Relaxed structures: RuNiCuAl2

Films of RuNiCuAl2 with (110) faces were cut to different thicknesses. Each has the bulk's composition, and bare surfaces. The in-plane lattice was held at the bulk's, and all atoms relaxed.

RuNiCuAl2 (I4mm), relaxed in r2SCAN:
{"group": "I4mm", "cell": {"a": 2.96, "c": 14.155}, "sites": [["Al", "2a", 0, 0, 0.0048], ["Al", "2a", 0, 0, 0.7976], ["Cu", "2a", 0, 0, 0.197], ["Ni", "2a", 0, 0, 0.6009], ["Ru", "2a", 0, 0, 0.3997]]}

RuNiCuAl2 (I4mm), relaxed in PBEsol:
{"group": "I4mm", "cell": {"a": 2.955, "c": 14.116}, "sites": [["Al", "2a", 0, 0, 0.0055], ["Al", "2a", 0, 0, 0.7969], ["Cu", "2a", 0, 0, 0.1968], ["Ni", "2a", 0, 0, 0.6011], ["Ru", "2a", 0, 0, 0.3997]]}

The (110) surface of RuNiCuAl2 (I4mm), 4.2 Å film, relaxed in r2SCAN:
10
Lattice="7.38 0.0025 0 -1.1882 4.0132 0 0 0 15.0894" pbc="T T F"
Cu 4.078 1.207 6.434
Ru 1.374 0.407 6.454
Al 6.745 1.997 6.525
Al 2.16 2.822 6.541
Ni 4.813 3.608 6.66
Ni 5.407 1.601 8.429
Al 2.754 0.815 8.548
Ru 0.78 2.413 8.635
Al 6.151 4.004 8.564
Cu 3.484 3.214 8.656

The (110) surface of RuNiCuAl2 (I4mm), 4.2 Å film, relaxed in PBEsol:
10
Lattice="7.3613 0.0008 0 -1.1862 4.0063 0 0 0 15.0894" pbc="T T F"
Cu 4.059 1.202 6.422
Ru 1.368 0.405 6.467
Al 6.727 1.992 6.488
Al 2.159 2.818 6.526
Ni 4.805 3.602 6.69
Ni 5.398 1.598 8.399
Al 2.752 0.815 8.563
Ru 0.775 2.408 8.623
Al 6.134 3.995 8.601
Cu 3.466 3.205 8.667

The (110) surface of RuNiCuAl2 (I4mm), 6.3 Å film, relaxed in r2SCAN:
15
Lattice="7.38 0.0025 0 -1.1882 4.0132 0 0 0 17.1788" pbc="T T F"
Ru 1.364 0.404 6.47
Al 6.702 1.984 6.504
Al 2.156 2.821 6.459
Cu 4.097 1.213 6.553
Ni 4.846 3.617 6.683
Al 0.006 0.002 8.589
Al 2.711 0.803 8.589
Ni 5.422 1.605 8.589
Ru 0.784 2.415 8.589
Cu 3.468 3.209 8.589
Ni 4.846 3.617 10.496
Cu 4.097 1.213 10.626
Ru 1.364 0.404 10.709
Al 6.702 1.984 10.675
Al 2.156 2.821 10.72

The (110) surface of RuNiCuAl2 (I4mm), 6.3 Å film, relaxed in PBEsol:
15
Lattice="7.3613 0.0008 0 -1.1862 4.0063 0 0 0 17.1788" pbc="T T F"
Al 2.156 2.817 6.448
Ru 1.36 0.403 6.487
Cu 4.088 1.21 6.549
Al 6.682 1.978 6.493
Ni 4.829 3.608 6.678
Al 2.716 0.804 8.589
Ni 5.405 1.6 8.589
Ru 0.783 2.411 8.589
Cu 3.459 3.203 8.589
Al 6.17 4.005 8.589
Ni 4.829 3.608 10.501
Cu 4.088 1.21 10.63
Ru 1.36 0.403 10.692
Al 6.682 1.978 10.685
Al 2.156 2.817 10.731

The (110) surface of RuNiCuAl2 (I4mm), 8.4 Å film, relaxed in r2SCAN:
20
Lattice="7.38 0.0025 0 -1.1882 4.0132 0 0 0 19.2683" pbc="T T F"
Ru 1.361 0.403 6.433
Cu 4.109 1.217 6.516
Al 6.699 1.983 6.501
Al 2.179 2.828 6.49
Ni 4.818 3.609 6.71
Al 2.707 0.802 8.526
Ni 5.438 1.61 8.586
Ru 0.779 2.413 8.588
Al 6.173 4.01 8.597
Cu 3.481 3.213 8.686
Cu 4.076 1.207 10.582
Ru 1.373 0.406 10.68
Al 6.767 2.003 10.672
Al 2.113 2.808 10.742
Ni 4.844 3.617 10.682
Ni 5.412 1.603 12.558
Al 2.773 0.821 12.778
Ru 0.767 2.41 12.836
Cu 3.515 3.223 12.752
Al 6.105 3.99 12.767

The (110) surface of RuNiCuAl2 (I4mm), 8.4 Å film, relaxed in PBEsol:
20
Lattice="7.3613 0.0008 0 -1.1862 4.0063 0 0 0 19.2683" pbc="T T F"
Ru 1.356 0.401 6.459
Cu 4.093 1.212 6.508
Al 6.677 1.977 6.484
Al 2.181 2.824 6.479
Ni 4.804 3.601 6.709
Al 2.714 0.803 8.533
Ni 5.419 1.605 8.571
Ru 0.778 2.409 8.591
Al 6.144 3.998 8.609
Cu 3.478 3.209 8.689
Cu 4.071 1.205 10.58
Ru 1.371 0.406 10.677
Al 6.737 1.995 10.659
Al 2.121 2.807 10.735
Ni 4.826 3.608 10.697
Ni 5.397 1.598 12.559
Al 2.774 0.821 12.789
Ru 0.763 2.405 12.809
Cu 3.5 3.215 12.761
Al 6.084 3.98 12.784
